Relaxed structures: YPt2Pd

One point defect at a time was put into YPt2Pd: Y vacancy; Pd interstitial. The perfect cell has 32 atoms. Its lattice was held, and the atoms relaxed.

A neutral Y vacancy in YPt2Pd (P4/mmm), 32-atom cell, relaxed in r2SCAN:
{"group": "I4/mmm", "cell": {"a": 11.494, "c": 8.323}, "sites": [["Pd", "8i", 0, 0.241, 0], ["Pd", "8j", 0, 0.2492, 0.5], ["Pt", "16k", 0.1252, 0.3748, 0.25], ["Pt", "16m", 0.1211, 0.1211, 0.2436], ["Y", "2b", 0, 0, 0.5], ["Y", "4c", 0, 0.5, 0], ["Y", "8h", 0.2478, 0.2478, 0.5]]}

A neutral Y vacancy in YPt2Pd (P4/mmm), 32-atom cell, relaxed in PBEsol:
{"group": "I4/mmm", "cell": {"a": 11.408, "c": 8.228}, "sites": [["Pd", "8i", 0, 0.2418, 0], ["Pd", "8j", 0, 0.2488, 0.5], ["Pt", "16k", 0.1253, 0.3747, 0.25], ["Pt", "16m", 0.1212, 0.1212, 0.2428], ["Y", "2b", 0, 0, 0.5], ["Y", "4c", 0, 0.5, 0], ["Y", "8h", 0.2476, 0.2476, 0.5]]}

A neutral Pd interstitial in YPt2Pd (P4/mmm), 32-atom cell, relaxed in r2SCAN:
{"group": "Imm2", "cell": {"a": 8.323, "b": 11.494, "c": 11.494}, "sites": [["Pd", "2b", 0, 0.5, 0.6995], ["Pd", "4c", 0.1957, 0, 0.2627], ["Pd", "4c", 0.2497, 0, 0.7524], ["Pd", "8e", 0.2277, 0.2523, 0.9952], ["Pt", "4d", 0, 0.1141, 0.6376], ["Pt", "4d", 0, 0.1226, 0.8754], ["Pt", "4d", 0, 0.1275, 0.1216], ["Pt", "4d", 0, 0.1427, 0.3933], ["Pt", "4d", 0, 0.3264, 0.5739], ["Pt", "4d", 0, 0.3754, 0.126], ["Pt", "4d", 0, 0.3755, 0.8844], ["Pt", "4d", 0, 0.3815, 0.3578], ["Y", "4c", 0.2459, 0.5, 0.5034], ["Y", "4c", 0.2483, 0, 0.5044], ["Y", "8e", 0.2442, 0.2551, 0.7472]]}

A neutral Pd interstitial in YPt2Pd (P4/mmm), 32-atom cell, relaxed in PBEsol:
{"group": "Imm2", "cell": {"a": 8.228, "b": 11.408, "c": 11.408}, "sites": [["Pd", "2b", 0, 0.5, 0.6994], ["Pd", "4c", 0.1959, 0, 0.2628], ["Pd", "4c", 0.2499, 0, 0.7523], ["Pd", "8e", 0.2279, 0.2523, 0.9951], ["Pt", "4d", 0, 0.114, 0.6372], ["Pt", "4d", 0, 0.1225, 0.8753], ["Pt", "4d", 0, 0.1275, 0.1216], ["Pt", "4d", 0, 0.1425, 0.393], ["Pt", "4d", 0, 0.3265, 0.5747], ["Pt", "4d", 0, 0.3754, 0.8843], ["Pt", "4d", 0, 0.3756, 0.126], ["Pt", "4d", 0, 0.3814, 0.3581], ["Y", "4c", 0.2456, 0.5, 0.5035], ["Y", "4c", 0.2485, 0, 0.5045], ["Y", "8e", 0.2442, 0.2549, 0.7471]]}
